Crystal record: Cr7Al (I4/mmm)

Cr7Al was derived from Fe7Ga (I4/mmm) by replacing Fe by Cr, then replacing Ga by Al.

Method
The DFT code relaxed the cell in PBEsol, with the DFT code's soft PAW datasets, plane waves to 420 eV, Gaussian smearing of 0.1 eV. A copy was also relaxed with the machine-learned potential SevenNet-0 and r2SCAN.

Computing times, on virtual CPUs of a shared AMD EPYC server
Method | k-points | One run
PBEsol | 10×10×10 | 50 s on 1 CPU
r2SCAN | 10×10×10 | 36 s on 1 CPU
SevenNet-0 | n/a | under 1 s on 1 CPU
PBEsol+DMFT (w2dynamics) | 10×10×10 | not given
One run is the wall time to compute the 8-atom cell from scratch, at fixed geometry with those k-points, plus any analysis of its bands, orbitals and charges, which differs between methods. DMFT's k-points and times are for primitive cells, which can have fewer atoms, and one run covers its bands and all the iterations of its loop.

The properties listed below are for a state with no moment on Cr. The density of states is a broadened average over interpolated bands, and can be 20% or more from the value at the Fermi level itself.

Properties
Property | Method and value
Formation energy (eV/atom) | PBEsol gives 0.001, SevenNet-0 gives −0.071, r2SCAN gives 0.220
Volume per atom (Å³) | PBEsol gives 11.47, SevenNet-0 gives 11.99, r2SCAN gives 11.64
Bulk modulus (GPa) | PBEsol gives 250, SevenNet-0 gives 170, r2SCAN gives 248
Density of states at E_F (states/eV per atom) | PBEsol gives 0.76, r2SCAN gives 0.76
Shear modulus (GPa) | PBEsol gives 116, SevenNet-0 gives 27, r2SCAN gives 119
Debye temperature from elasticity (K) | PBEsol gives 597, SevenNet-0 gives 293, r2SCAN gives 605
Highest phonon at Γ (cm⁻¹) | PBEsol gives 409, SevenNet-0 gives 347, r2SCAN gives 412

It has no band gap in PBEsol, and the states at the Fermi level are mainly Cr d. The hybrid HSE06 in a DFT program has no result, as its electronic state failed the program's own checks. The hybrid HSE12 in a DFT program has no result, as its electronic state failed the program's own checks. Dynamical mean-field theory (PBEsol+DMFT in w2dynamics; U = 4.5 eV and J = 0.7 eV on Cr d) describes the paramagnet at 600 K. Such results depend on U and J. The paramagnet is a Fermi liquid. It has a mass enhancement of 1.3 and no large unscreened d moment.

Stability
At 0 K, PBEsol finds no imaginary vibration at the zone centre.

Structure
Tetragonal, I4/mmm (No. 139), with a = 4.005 Å, c = 11.441 Å
Cr 2a (0, 0, 0), 4e (0, 0, 0.2532), 8g (0, 1/2, 0.1313)
Al 2b (0, 0, 1/2)